Relaxed structures: Ga3AlAs4

A uniaxial stress strained Ga3AlAs4 along [001]. Positive strain is tensile. Indices refer to the conventional cell of the ordered crystal (Cm). On the hexagonal axes of the simpler crystal in which Al and Ga aren't told apart, [001] is of the type <10-11>. The atoms and the rest of the lattice relaxed, so that the only stress is the imposed one.

Ga3AlAs4 (Cm), +1.5% uniaxial strain along [001], relaxed in PBEsol (GPAW):
{"group": "Cm", "cell": {"a": 13.263, "b": 7.998, "c": 9.533, "beta": 132.91}, "sites": [["Al", "2a", 0.084, 0.5, 0.6675], ["Al", "2a", 0.1677, 0.5, 0.3345], ["As", "2a", 0.396, 0.5, 0.665], ["As", "2a", 0.3963, 0, 0.6651], ["As", "2a", 0.4802, 0.5, 0.3342], ["As", "2a", 0.481, 0, 0.3345], ["As", "4b", 0.1461, 0.2504, 0.1658], ["As", "4b", 0.2303, 0.2509, 0.8339], ["Ga", "2a", 0.085, 0, 0.6691], ["Ga", "2a", 0.1671, 0, 0.3342], ["Ga", "4b", 0.3341, 0.2496, 0.168], ["Ga", "4b", 0.4176, 0.25, 0.8347]]}

Ga3AlAs4 (Cm), +3% uniaxial strain along [001], relaxed in PBEsol (GPAW):
{"group": "Cm", "cell": {"a": 13.319, "b": 7.977, "c": 9.48, "beta": 132.26}, "sites": [["Al", "2a", 0.0842, 0.5, 0.6681], ["Al", "2a", 0.1679, 0.5, 0.3354], ["As", "2a", 0.3955, 0.5, 0.6636], ["As", "2a", 0.3956, 0, 0.6635], ["As", "2a", 0.4803, 0.5, 0.3343], ["As", "2a", 0.4808, 0, 0.3342], ["As", "4b", 0.1455, 0.2505, 0.1644], ["As", "4b", 0.2304, 0.251, 0.8339], ["Ga", "2a", 0.0854, 0, 0.67], ["Ga", "2a", 0.1673, 0, 0.3349], ["Ga", "4b", 0.3343, 0.2497, 0.1687], ["Ga", "4b", 0.4179, 0.25, 0.8354]]}

Ga3AlAs4 (Cm), +4.5% uniaxial strain along [001], relaxed in PBEsol (GPAW):
{"group": "Cm", "cell": {"a": 13.38, "b": 7.96, "c": 9.427, "beta": 131.63}, "sites": [["Al", "2a", 0.0843, 0.5, 0.6686], ["Al", "2a", 0.1682, 0.5, 0.3364], ["As", "2a", 0.3951, 0, 0.6622], ["As", "2a", 0.3952, 0.5, 0.6625], ["As", "2a", 0.4803, 0.5, 0.3341], ["As", "2a", 0.4806, 0, 0.3337], ["As", "4b", 0.145, 0.2506, 0.1633], ["As", "4b", 0.2304, 0.2511, 0.8337], ["Ga", "2a", 0.0857, 0, 0.6707], ["Ga", "2a", 0.1675, 0, 0.3356], ["Ga", "4b", 0.3345, 0.2498, 0.1693], ["Ga", "4b", 0.4182, 0.25, 0.8362]]}

Ga3AlAs4 (Cm), +4.5% uniaxial strain along [001], other dimensions held, relaxed in PBEsol (GPAW):
{"group": "Cm", "cell": {"a": 13.498, "b": 8.02, "c": 9.585, "beta": 132.19}, "sites": [["Al", "2a", 0.0842, 0.5, 0.6684], ["Al", "2a", 0.1677, 0.5, 0.3353], ["As", "2a", 0.3953, 0.5, 0.663], ["As", "2a", 0.3954, 0, 0.6629], ["As", "2a", 0.4807, 0.5, 0.3349], ["As", "2a", 0.4812, 0, 0.3349], ["As", "4b", 0.1453, 0.2506, 0.1637], ["As", "4b", 0.2308, 0.251, 0.8346], ["Ga", "2a", 0.0854, 0, 0.67], ["Ga", "2a", 0.1672, 0, 0.3347], ["Ga", "4b", 0.3343, 0.2498, 0.1688], ["Ga", "4b", 0.4177, 0.25, 0.8352]]}
